Relaxed structures: TiMo3S7Te

One point defect at a time was put into TiMo3S7Te: S vacancy (site 5 of 7); Mo-on-S antisite (site 6 of 7); O interstitial. The perfect cell has 36 atoms. Its lattice was held, and the atoms relaxed.

TiMo3S7Te (P3m1), spin-polarized, relaxed in rVV10:
{"group": "P3m1", "cell": {"a": 3.265, "c": 25.467}, "sites": [["Mo", "1a", 0, 0, 0.3644], ["Mo", "1a", 0, 0, 0.8802], ["Mo", "1b", "1/3", "2/3", 0.1223], ["S", "1a", 0, 0, 0.061], ["S", "1a", 0, 0, 0.1836], ["S", "1a", 0, 0, 0.6995], ["S", "1b", "1/3", "2/3", 0.3031], ["S", "1b", "1/3", "2/3", 0.4257], ["S", "1b", "1/3", "2/3", 0.8189], ["S", "1b", "1/3", "2/3", 0.9414], ["Te", "1a", 0, 0, 0.5568], ["Ti", "1b", "1/3", "2/3", 0.6431]]}

TiMo3S7Te (P3m1), spin-polarized, relaxed in r2SCAN+rVV10:
{"group": "P3m1", "cell": {"a": 3.22, "c": 25.474}, "sites": [["Mo", "1a", 0, 0, 0.1201], ["Mo", "1a", 0, 0, 0.6352], ["Mo", "1b", "1/3", "2/3", 0.8776], ["S", "1a", 0, 0, 0.3011], ["S", "1a", 0, 0, 0.8172], ["S", "1a", 0, 0, 0.9381], ["S", "1b", "1/3", "2/3", 0.0596], ["S", "1b", "1/3", "2/3", 0.1805], ["S", "1b", "1/3", "2/3", 0.5747], ["S", "1b", "1/3", "2/3", 0.6957], ["Te", "1a", 0, 0, 0.4429], ["Ti", "1b", "1/3", "2/3", 0.3572]]}

A neutral S vacancy (site 5 of 7) in TiMo3S7Te (P3m1), 36-atom cell, spin-polarized, relaxed in rVV10:
{"group": "P31m", "cell": {"a": 5.655, "c": 25.467}, "sites": [["Mo", "1a", 0, 0, 0.8767], ["Mo", "2b", "1/3", "2/3", 0.8767], ["Mo", "3c", 0, "1/3", 0.1195], ["Mo", "3c", 0, 0.3394, 0.6363], ["S", "1a", 0, 0, 0.0582], ["S", "1a", 0, 0, 0.1808], ["S", "1a", 0, 0, 0.5788], ["S", "2b", "1/3", "2/3", 0.0582], ["S", "2b", "1/3", "2/3", 0.1808], ["S", "2b", "1/3", "2/3", 0.5741], ["S", "2b", "1/3", "2/3", 0.6976], ["S", "3c", 0, 0.3331, 0.8154], ["S", "3c", 0, 0.3333, 0.938], ["S", "3c", 0, 0.3337, 0.3008], ["Te", "3c", 0, 0.3326, 0.4439], ["Ti", "1a", 0, 0, 0.357], ["Ti", "2b", "1/3", "2/3", 0.3573]]}

A neutral S vacancy (site 5 of 7) in TiMo3S7Te (P3m1), 36-atom cell, spin-polarized, relaxed in r2SCAN+rVV10:
{"group": "P31m", "cell": {"a": 5.577, "c": 25.474}, "sites": [["Mo", "1a", 0, 0, 0.8768], ["Mo", "2b", "1/3", "2/3", 0.8767], ["Mo", "3c", 0, "1/3", 0.1198], ["Mo", "3c", 0, 0.3384, 0.6357], ["S", "1a", 0, 0, 0.0593], ["S", "1a", 0, 0, 0.1803], ["S", "1a", 0, 0, 0.5787], ["S", "2b", "1/3", "2/3", 0.0593], ["S", "2b", "1/3", "2/3", 0.1803], ["S", "2b", "1/3", "2/3", 0.5745], ["S", "2b", "1/3", "2/3", 0.6962], ["S", "3c", 0, 0.3331, 0.8163], ["S", "3c", 0, 0.3334, 0.9373], ["S", "3c", 0, 0.3334, 0.3014], ["Te", "3c", 0, 0.3329, 0.4435], ["Ti", "1a", 0, 0, 0.3575], ["Ti", "2b", "1/3", "2/3", 0.3576]]}

A neutral Mo-on-S antisite (site 6 of 7) in TiMo3S7Te (P3m1), 36-atom cell, spin-polarized, relaxed in rVV10:
{"group": "P31m", "cell": {"a": 5.655, "c": 25.467}, "sites": [["Mo", "1a", 0, 0, 0.1159], ["Mo", "1a", 0, 0, 0.6371], ["Mo", "1a", 0, 0, 0.9594], ["Mo", "2b", "1/3", "2/3", 0.1149], ["Mo", "2b", "1/3", "2/3", 0.6371], ["Mo", "3c", 0, 0.6736, 0.8813], ["S", "1a", 0, 0, 0.2978], ["S", "1a", 0, 0, 0.8203], ["S", "2b", "1/3", "2/3", 0.2978], ["S", "2b", "1/3", "2/3", 0.8206], ["S", "2b", "1/3", "2/3", 0.9427], ["S", "3c", 0, 0.665, 0.1766], ["S", "3c", 0, 0.6667, 0.5757], ["S", "3c", 0, 0.6667, 0.6985], ["S", "3c", 0, 0.6705, 0.0536], ["Te", "1a", 0, 0, 0.4411], ["Te", "2b", "1/3", "2/3", 0.4412], ["Ti", "3c", 0, 0.6665, 0.3544]]}

A neutral Mo-on-S antisite (site 6 of 7) in TiMo3S7Te (P3m1), 36-atom cell, spin-polarized, relaxed in r2SCAN+rVV10:
{"group": "P31m", "cell": {"a": 5.577, "c": 25.474}, "sites": [["Mo", "1a", 0, 0, 0.1155], ["Mo", "1a", 0, 0, 0.6369], ["Mo", "1a", 0, 0, 0.96], ["Mo", "2b", "1/3", "2/3", 0.1145], ["Mo", "2b", "1/3", "2/3", 0.637], ["Mo", "3c", 0, 0.6732, 0.8818], ["S", "1a", 0, 0, 0.2981], ["S", "1a", 0, 0, 0.8218], ["S", "2b", "1/3", "2/3", 0.2981], ["S", "2b", "1/3", "2/3", 0.822], ["S", "2b", "1/3", "2/3", 0.9426], ["S", "3c", 0, 0.6649, 0.1754], ["S", "3c", 0, 0.6666, 0.5764], ["S", "3c", 0, 0.6667, 0.6976], ["S", "3c", 0, 0.6703, 0.0539], ["Te", "1a", 0, 0, 0.4402], ["Te", "2b", "1/3", "2/3", 0.4403], ["Ti", "3c", 0, 0.6665, 0.3545]]}

A neutral O interstitial in TiMo3S7Te (P3m1), 36-atom cell, spin-polarized, relaxed in rVV10:
37
Lattice="0 5.6553 0 -4.8976 -2.8276 0 0 0 25.4675" pbc="T T T"
S -3.367 -1.898 1.452
S -1.734 0.93 1.451
S -0.102 3.757 1.452
Mo -3.367 -0.013 3.009
Mo -0.103 -0.014 3.009
Mo -1.736 2.815 3.009
S -3.371 -1.897 4.567
S -1.735 0.93 4.565
S -0.103 3.754 4.567
S -3.449 -0.059 7.517
S -1.842 2.956 7.509
S -0.035 5.481 7.509
Ti -1.649 0.982 8.659
Ti -3.442 -1.857 9.112
Ti -0.105 3.675 9.11
O -0.251 1.788 9.639
Te -2.803 0.315 11.282
Te -4.567 2.66 11.624
Te -1.654 3.27 11.623
S -3.268 -1.821 14.808
S -4.893 0.994 14.809
S -1.631 1 14.795
Mo -3.263 0.058 16.366
Mo -0.001 0.057 16.361
Mo -1.633 2.884 16.361
S -3.266 -1.83 17.921
S -1.632 1 17.92
S -0.002 3.827 17.921
S -3.32 0.021 20.862
S -0.055 0.021 20.863
S -1.688 2.849 20.863
Mo -3.321 -1.864 22.419
Mo -1.688 0.963 22.419
Mo -0.056 3.791 22.419
S -3.322 0.02 23.977
S -0.056 0.02 23.977
S -1.689 2.848 23.977

A neutral O interstitial in TiMo3S7Te (P3m1), 36-atom cell, spin-polarized, relaxed in r2SCAN+rVV10:
37
Lattice="0 5.577 0 -4.8298 -2.7885 0 0 0 25.4743" pbc="T T T"
S -3.322 -1.869 1.481
S -1.711 0.919 1.481
S -0.102 3.708 1.481
Mo -3.322 -0.011 3.02
Mo -0.102 -0.011 3.02
Mo -1.713 2.778 3.02
S -3.324 -1.869 4.559
S -1.712 0.919 4.557
S -0.103 3.705 4.559
S -1.807 2.914 7.54
S -0.031 5.415 7.54
S -3.398 -0.055 7.55
Ti -1.627 0.967 8.7
Ti -3.383 -1.834 9.123
Ti -0.102 3.636 9.124
O -0.228 1.775 9.646
Te -2.76 0.314 11.282
Te -4.539 2.594 11.593
Te -1.674 3.211 11.592
S -3.22 -1.799 14.815
S -4.823 0.979 14.815
S -1.606 0.985 14.804
Mo -4.828 -2.734 16.349
Mo -1.608 2.842 16.349
Mo -3.216 0.055 16.354
S -3.218 -1.806 17.89
S -4.829 0.984 17.89
S -1.607 0.985 17.889
S -3.273 0.021 20.884
S -0.053 0.021 20.884
S -1.663 2.81 20.884
Mo -3.274 -1.838 22.422
Mo -1.664 0.95 22.423
Mo -0.054 3.739 22.422
S -3.274 0.02 23.962
S -0.054 0.02 23.962
S -1.664 2.809 23.962
